Relaxed structures: La2MnAuN

One point defect at a time was put into La2MnAuN: N vacancy; La vacancy. The perfect cell has 30 atoms. Its lattice was held, and the atoms relaxed.

La2MnAuN (P4/mmm), spin-polarized, relaxed in PBEsol:
{"group": "P4/mmm", "cell": {"a": 5.224, "c": 3.625}, "sites": [["Au", "1c", 0.5, 0.5, 0], ["La", "2e", 0, 0.5, 0.5], ["Mn", "1a", 0, 0, 0], ["N", "1b", 0, 0, 0.5]]}

La2MnAuN (P4/mmm), spin-polarized, relaxed in r2SCAN+rVV10:
{"group": "P4/mmm", "cell": {"a": 5.235, "c": 3.9}, "sites": [["Au", "1c", 0.5, 0.5, 0], ["La", "2e", 0, 0.5, 0.5], ["Mn", "1a", 0, 0, 0], ["N", "1b", 0, 0, 0.5]]}

A neutral N vacancy in La2MnAuN (P4/mmm), 30-atom cell, spin-polarized, relaxed in r2SCAN:
{"group": "I4/mmm", "cell": {"a": 7.443, "c": 23.474}, "sites": [["Au", "4d", 0, 0.5, 0.25], ["Au", "8g", 0, 0.5, 0.0829], ["La", "8h", 0.2453, 0.2453, 0.5], ["La", "16m", 0.2499, 0.2499, 0.1668], ["Mn", "4e", 0, 0, 0.0843], ["Mn", "4e", 0, 0, 0.251], ["Mn", "4e", 0, 0, 0.4163], ["N", "2b", 0, 0, 0.5], ["N", "4e", 0, 0, 0.1688], ["N", "4e", 0, 0, 0.3339]]}

A neutral N vacancy in La2MnAuN (P4/mmm), 30-atom cell, spin-polarized, relaxed in PBEsol:
{"group": "I4/mmm", "cell": {"a": 7.387, "c": 21.753}, "sites": [["Au", "4d", 0, 0.5, 0.25], ["Au", "8g", 0, 0.5, 0.0828], ["La", "8h", 0.2412, 0.2412, 0.5], ["La", "16m", 0.2484, 0.2484, 0.334], ["Mn", "4e", 0, 0, 0.0769], ["Mn", "4e", 0, 0, 0.2494], ["Mn", "4e", 0, 0, 0.4166], ["N", "2b", 0, 0, 0.5], ["N", "4e", 0, 0, 0.163], ["N", "4e", 0, 0, 0.3334]]}

A neutral N vacancy in La2MnAuN (P4/mmm), 30-atom cell, spin-polarized, relaxed in r2SCAN+rVV10:
{"group": "I4/mmm", "cell": {"a": 7.404, "c": 23.398}, "sites": [["Au", "4d", 0, 0.5, 0.25], ["Au", "8g", 0, 0.5, 0.0829], ["La", "8h", 0.2458, 0.2458, 0.5], ["La", "16m", 0.2499, 0.2499, 0.1668], ["Mn", "4e", 0, 0, 0.084], ["Mn", "4e", 0, 0, 0.2509], ["Mn", "4e", 0, 0, 0.4164], ["N", "2b", 0, 0, 0.5], ["N", "4e", 0, 0, 0.1686], ["N", "4e", 0, 0, 0.3339]]}

A neutral La vacancy in La2MnAuN (P4/mmm), 30-atom cell, spin-polarized, relaxed in r2SCAN:
{"group": "Fmmm", "cell": {"a": 10.526, "b": 10.526, "c": 23.474}, "sites": [["Au", "8c", 0, 0.25, 0.25], ["Au", "16m", 0, 0.2452, 0.4133], ["La", "4b", 0, 0, 0.5], ["La", "8e", 0.25, 0.25, 0], ["La", "8i", 0, 0, 0.166], ["La", "8i", 0, 0, 0.3352], ["La", "16j", 0.25, 0.25, 0.1667], ["Mn", "8d", 0.25, 0, 0.25], ["Mn", "16n", 0.2395, 0, 0.0812], ["N", "8g", 0.2341, 0, 0.5], ["N", "16n", 0.2486, 0, 0.1659]]}

A neutral La vacancy in La2MnAuN (P4/mmm), 30-atom cell, spin-polarized, relaxed in PBEsol (doubtful):
{"group": "Fmmm", "cell": {"a": 10.447, "b": 10.447, "c": 21.753}, "sites": [["Au", "8c", 0, 0.25, 0.25], ["Au", "16m", 0, 0.2418, 0.4159], ["La", "4b", 0, 0, 0.5], ["La", "8e", 0.25, 0.25, 0], ["La", "8i", 0, 0, 0.1594], ["La", "8i", 0, 0, 0.332], ["La", "16j", 0.25, 0.25, 0.1669], ["Mn", "8d", 0.25, 0, 0.25], ["Mn", "16n", 0.2478, 0, 0.417], ["N", "8g", 0.2415, 0, 0.5], ["N", "16n", 0.2494, 0, 0.1666]]}

A neutral La vacancy in La2MnAuN (P4/mmm), 30-atom cell, spin-polarized, relaxed in r2SCAN+rVV10:
{"group": "Fmmm", "cell": {"a": 10.47, "b": 10.47, "c": 23.398}, "sites": [["Au", "8c", 0, 0.25, 0.25], ["Au", "16m", 0, 0.2483, 0.4139], ["La", "4b", 0, 0, 0.5], ["La", "8e", 0.25, 0.25, 0], ["La", "8i", 0, 0, 0.1669], ["La", "8i", 0, 0, 0.3361], ["La", "16j", 0.25, 0.25, 0.1667], ["Mn", "8d", 0.25, 0, 0.25], ["Mn", "16n", 0.2363, 0, 0.0811], ["N", "8g", 0.2352, 0, 0.5], ["N", "16n", 0.249, 0, 0.1659]]}
